Computed properties of VMoWS4 (Cm)

This crystal was modelled from VMo2S4 (C2/m) by replacing 50% of the Mo by W in an ordered pattern.

How was it computed?
The geometry is from r2SCAN (our DFT code, 500 eV cutoff) under symmetry constraints. Values from the hybrid HSE06 (our DFT code) and PBEsol (our DFT code) follow a separate relaxation.

Computing times, on virtual CPUs of a shared AMD EPYC server
Method | k-points | One run
r2SCAN (our DFT code) | 12×7×12 | 5.9 min on 2 CPUs
PBEsol (our DFT code) | 12×7×12 | 3.2 min on 2 CPUs
OFR2 (VASP) | 12×7×12 | not given
r2SCAN (our DFT code, second run) | 12×7×12 | 3.1 min on 2 CPUs
HSE06 (our DFT code) | 10×6×10 | 3.5 min on 12 CPUs
PBEsol+DMFT (w2dynamics) | 10×6×10 | not given
One run is the wall time to compute the 7-atom cell from scratch, at fixed geometry with those k-points, plus any analysis of its bands, orbitals and charges, which differs between methods. DMFT's k-points and times are for primitive cells, which can have fewer atoms, and one run covers its bands and all the iterations of its loop.

r2SCAN tends to overstate a metal's moments. The formation energy's elemental references include the S8 molecule. HSE06 tends to make a metal's bands too wide and its moments too large, so a GGA is often nearer to measurement. Bulk VMoWS4 was computed with parallel spins. At its relaxed geometry under PBEsol, the lower of two antiparallel starts ends about 95 meV per magnetic atom lower, so the moment, gap and stability given are not the ground state's. That test may not hold for r2SCAN, which finds much larger moments.

Where are the atoms?
The crystal is monoclinic (Cm). Its primitive cell in extended XYZ format, in Å:
7
Lattice="0 3.2589 0 -2.4583 0 5.4265 6.5038 -1.6295 0.0708" pbc="T T T"
S 0.308 0 2.437
S 3.744 1.629 3.041
S 4.637 0 0.177
S -0.583 1.629 5.341
V 6.49 1.629 0.079
W 2.57 0 1.747
Mo 1.474 1.629 3.741

What does the calculation predict?
Property | r2SCAN | HSE06 | PBEsol
Formation energy (eV/atom) | −0.909 | −0.949 | −0.824
Spin moment per atom (μB) | 0.41 | 0.43 | 0.22
Volume per atom (Å³) | 16.51 | 16.56 | 15.30
Bulk modulus (GPa) | n/a | n/a | 99

It has no band gap in r2SCAN, and the states at the Fermi level are mainly V d and Mo d. It has none in HSE06 either. Dynamical mean-field theory (PBEsol+DMFT in w2dynamics; U = 3.2 eV and J = 0.53 eV on Mo d; U = 4.9 eV and J = 0.64 eV on V d; a static U of 3 eV on S p) describes the paramagnet at 600 K. Such results depend on U and J, and some true Mott insulators stay metals. The paramagnet is a bad metal, in which d electrons of V scatter too strongly to form quasiparticles, so it has no mass enhancement. It has unscreened d moments of up to 2.7 μB.

What is known of its stability?
At 0 K, r2SCAN finds no imaginary vibration at the zone centre. Its r2SCAN energy of mixing from VMo2S4 and VW2S4 in the C2/m structure is −3 meV/atom.